Relaxed structures: MoP

In MoP, one P atom in 18 was replaced by C, As or Sb. All runs used one cell of 36 atoms, in which the atoms and the lattice relaxed.

MoP (P3m1), relaxed in LDA (Quantum ESPRESSO):
{"group": "P3m1", "cell": {"a": 3.191, "c": 3.157}, "sites": [["Mo", "1a", 0, 0, 0.9999], ["P", "1c", "2/3", "1/3", 0.5001]]}

C substituting for P in MoP (P3m1), 1 in 18, relaxed in LDA (Quantum ESPRESSO):
{"group": "R3m", "cell": {"a": 9.523, "c": 18.849}, "sites": [["C", "3a", 0, 0, 0.0271], ["Mo", "9b", 0.2108, 0.1054, 0.9466], ["Mo", "9b", 0.2116, 0.1058, 0.1088], ["Mo", "9b", 0.2217, 0.4433, 0.2779], ["Mo", "9b", 0.2219, 0.1109, 0.278], ["Mo", "9b", 0.2221, 0.4441, 0.1115], ["Mo", "9b", 0.2222, 0.4444, 0.4441], ["P", "3a", 0, 0, 0.1949], ["P", "3a", 0, 0, 0.3619], ["P", "3a", 0, 0, 0.5288], ["P", "3a", 0, 0, 0.6937], ["P", "3a", 0, 0, 0.8595], ["P", "18c", 0.0003, 0.3311, 0.0278], ["P", "18c", 0.0012, 0.3361, 0.5278]]}

As substituting for P in MoP (P3m1), 1 in 18, relaxed in LDA (Quantum ESPRESSO):
{"group": "R3m", "cell": {"a": 9.593, "c": 18.986}, "sites": [["As", "3a", 0, 0, 0.6944], ["Mo", "9b", 0.2194, 0.4387, 0.2768], ["Mo", "9b", 0.2195, 0.4391, 0.4456], ["Mo", "9b", 0.2217, 0.1108, 0.2777], ["Mo", "9b", 0.222, 0.4441, 0.6111], ["Mo", "9b", 0.2221, 0.4442, 0.7776], ["Mo", "9b", 0.2221, 0.1111, 0.4446], ["P", "3a", 0, 0, 0.0274], ["P", "3a", 0, 0, 0.1938], ["P", "3a", 0, 0, 0.3615], ["P", "3a", 0, 0, 0.529], ["P", "3a", 0, 0, 0.8606], ["P", "18c", 0.0011, 0.334, 0.8611], ["P", "18c", 0.0014, 0.3337, 0.0278]]}

Sb substituting for P in MoP (P3m1), 1 in 18, relaxed in LDA (Quantum ESPRESSO):
{"group": "R3m", "cell": {"a": 9.639, "c": 19.062}, "sites": [["Mo", "9b", 0.2143, 0.4285, 0.6086], ["Mo", "9b", 0.2149, 0.4297, 0.7807], ["Mo", "9b", 0.2206, 0.1103, 0.6109], ["Mo", "9b", 0.2217, 0.4434, 0.9444], ["Mo", "9b", 0.2219, 0.4438, 0.1105], ["Mo", "9b", 0.2222, 0.1111, 0.7783], ["P", "3a", 0, 0, 0.1931], ["P", "3a", 0, 0, 0.3599], ["P", "3a", 0, 0, 0.5259], ["P", "3a", 0, 0, 0.6957], ["P", "3a", 0, 0, 0.8645], ["P", "18c", 0.0034, 0.3352, 0.1944], ["P", "18c", 0.0036, 0.3344, 0.3611], ["Sb", "3a", 0, 0, 0.0277]]}
